Relaxed structures: Ag3Cu3Sn2

Biaxial strain was applied to Ag3Cu3Sn2 in the (100) plane. Positive strain is tensile. Indices refer to the conventional cell of the ordered crystal (Pmm2). The atoms and the rest of the lattice relaxed, so that the only stress is the imposed one.

Ag3Cu3Sn2 (Pmm2), -0.5% biaxial strain in the (100) plane, relaxed in PBEsol (VASP):
{"group": "Pmm2", "cell": {"a": 4.515, "b": 5.772, "c": 4.932}, "sites": [["Ag", "1c", 0.5, 0, 0.6869], ["Ag", "2g", 0, 0.2587, 0.8482], ["Cu", "1b", 0, 0.5, 0.3208], ["Cu", "2h", 0.5, 0.2671, 0.1654], ["Sn", "1a", 0, 0, 0.3241], ["Sn", "1d", 0.5, 0.5, 0.641]]}

Ag3Cu3Sn2 (Pmm2), -1% biaxial strain in the (100) plane, relaxed in PBEsol (VASP):
{"group": "Pmm2", "cell": {"a": 4.541, "b": 5.743, "c": 4.908}, "sites": [["Ag", "1c", 0.5, 0, 0.6864], ["Ag", "2g", 0, 0.2584, 0.8474], ["Cu", "1b", 0, 0.5, 0.3221], ["Cu", "2h", 0.5, 0.2662, 0.165], ["Sn", "1a", 0, 0, 0.3246], ["Sn", "1d", 0.5, 0.5, 0.642]]}

Ag3Cu3Sn2 (Pmm2), -1.5% biaxial strain in the (100) plane, relaxed in PBEsol (VASP):
{"group": "Pmm2", "cell": {"a": 4.569, "b": 5.714, "c": 4.883}, "sites": [["Ag", "1c", 0.5, 0, 0.6852], ["Ag", "2g", 0, 0.2582, 0.8469], ["Cu", "1b", 0, 0.5, 0.3236], ["Cu", "2h", 0.5, 0.2648, 0.1646], ["Sn", "1a", 0, 0, 0.3253], ["Sn", "1d", 0.5, 0.5, 0.6431]]}

Ag3Cu3Sn2 (Pmm2), -1.5% biaxial strain in the (100) plane, other dimensions held, relaxed in PBEsol (VASP):
{"group": "Pmm2", "cell": {"a": 4.49, "b": 5.714, "c": 4.883}, "sites": [["Ag", "1c", 0.5, 0, 0.685], ["Ag", "2g", 0, 0.2584, 0.8474], ["Cu", "1b", 0, 0.5, 0.3223], ["Cu", "2h", 0.5, 0.2653, 0.1658], ["Sn", "1a", 0, 0, 0.3243], ["Sn", "1d", 0.5, 0.5, 0.6421]]}
